Relaxed structures: Sr5Sb3O12

A uniaxial stress strained Sr5Sb3O12 along [010]. Positive strain is tensile. Indices refer to the conventional cell of the ordered crystal (P-1). The atoms and the rest of the lattice relaxed, so that the only stress is the imposed one.

Sr5Sb3O12 (P-1), -1.6% uniaxial strain along [010], relaxed in PBE (VASP):
{"group": "P-1", "cell": {"a": 5.892, "b": 5.936, "c": 8.419, "alpha": 89.93, "beta": 89.84, "gamma": 89.84}, "sites": [["O", "2i", 0.0255, 0.0859, 0.2767], ["O", "2i", 0.2133, 0.662, 0.0359], ["O", "2i", 0.2226, 0.7284, 0.4536], ["O", "2i", 0.2718, 0.2204, 0.5507], ["O", "2i", 0.3326, 0.2194, 0.9604], ["O", "2i", 0.4775, 0.5832, 0.7477], ["Sb", "1b", 0, 0, 0.5], ["Sb", "1e", 0.5, 0.5, 0], ["Sb", "1h", 0.5, 0.5, 0.5], ["Sr", "1a", 0, 0, 0], ["Sr", "2i", 0.0359, 0.4956, 0.7546], ["Sr", "2i", 0.4645, 0.9926, 0.2481]]}

Sr5Sb3O12 (P-1), -0.8% uniaxial strain along [010], relaxed in PBE (VASP):
{"group": "P-1", "cell": {"a": 5.916, "b": 5.939, "c": 8.405, "alpha": 89.74, "beta": 89.91, "gamma": 89.9}, "sites": [["O", "2i", 0.0866, 0.0276, 0.2767], ["O", "2i", 0.219, 0.3322, 0.9609], ["O", "2i", 0.2192, 0.2724, 0.5513], ["O", "2i", 0.2734, 0.7788, 0.5461], ["O", "2i", 0.337, 0.7844, 0.9622], ["O", "2i", 0.4162, 0.5248, 0.2522], ["Sb", "1b", 0, 0, 0.5], ["Sb", "1e", 0.5, 0.5, 0], ["Sb", "1h", 0.5, 0.5, 0.5], ["Sr", "1a", 0, 0, 0], ["Sr", "2i", 0.0089, 0.5383, 0.7527], ["Sr", "2i", 0.4947, 0.0381, 0.7541]]}

Sr5Sb3O12 (P-1), +0.8% uniaxial strain along [010], relaxed in PBE (VASP):
{"group": "P-1", "cell": {"a": 5.877, "b": 6.035, "c": 8.379, "alpha": 90.45, "beta": 90.15, "gamma": 90.01}, "sites": [["O", "2i", 0.0881, 0.0309, 0.7234], ["O", "2i", 0.2175, 0.2729, 0.4478], ["O", "2i", 0.2182, 0.3317, 0.038], ["O", "2i", 0.276, 0.7812, 0.4544], ["O", "2i", 0.3352, 0.7801, 0.041], ["O", "2i", 0.4151, 0.5285, 0.7479], ["Sb", "1b", 0, 0, 0.5], ["Sb", "1e", 0.5, 0.5, 0], ["Sb", "1h", 0.5, 0.5, 0.5], ["Sr", "1a", 0, 0, 0], ["Sr", "2i", 0.0115, 0.5433, 0.2459], ["Sr", "2i", 0.493, 0.042, 0.2468]]}

Sr5Sb3O12 (P-1), +1.6% uniaxial strain along [010], relaxed in PBE (VASP):
{"group": "P-1", "cell": {"a": 5.858, "b": 6.083, "c": 8.368, "alpha": 90.55, "beta": 90.19, "gamma": 90.06}, "sites": [["O", "2i", 0.0886, 0.0323, 0.7234], ["O", "2i", 0.2164, 0.2734, 0.4475], ["O", "2i", 0.2173, 0.332, 0.0373], ["O", "2i", 0.2774, 0.7827, 0.4548], ["O", "2i", 0.3348, 0.7784, 0.0421], ["O", "2i", 0.4149, 0.5301, 0.7479], ["Sb", "1b", 0, 0, 0.5], ["Sb", "1e", 0.5, 0.5, 0], ["Sb", "1h", 0.5, 0.5, 0.5], ["Sr", "1a", 0, 0, 0], ["Sr", "2i", 0.0125, 0.5457, 0.2453], ["Sr", "2i", 0.4923, 0.0439, 0.2473]]}

Sr5Sb3O12 (P-1), +1.6% uniaxial strain along [010], other dimensions held, relaxed in PBE (VASP):
{"group": "P-1", "cell": {"a": 5.896, "b": 6.083, "c": 8.392, "alpha": 89.64, "beta": 89.88, "gamma": 89.95}, "sites": [["O", "2i", 0.0883, 0.0313, 0.277], ["O", "2i", 0.2178, 0.2723, 0.5525], ["O", "2i", 0.2189, 0.3317, 0.9622], ["O", "2i", 0.2756, 0.7812, 0.5458], ["O", "2i", 0.3348, 0.7784, 0.9584], ["O", "2i", 0.4146, 0.5298, 0.2523], ["Sb", "1b", 0, 0, 0.5], ["Sb", "1e", 0.5, 0.5, 0], ["Sb", "1h", 0.5, 0.5, 0.5], ["Sr", "1a", 0, 0, 0], ["Sr", "2i", 0.0122, 0.5442, 0.7542], ["Sr", "2i", 0.4928, 0.0429, 0.753]]}
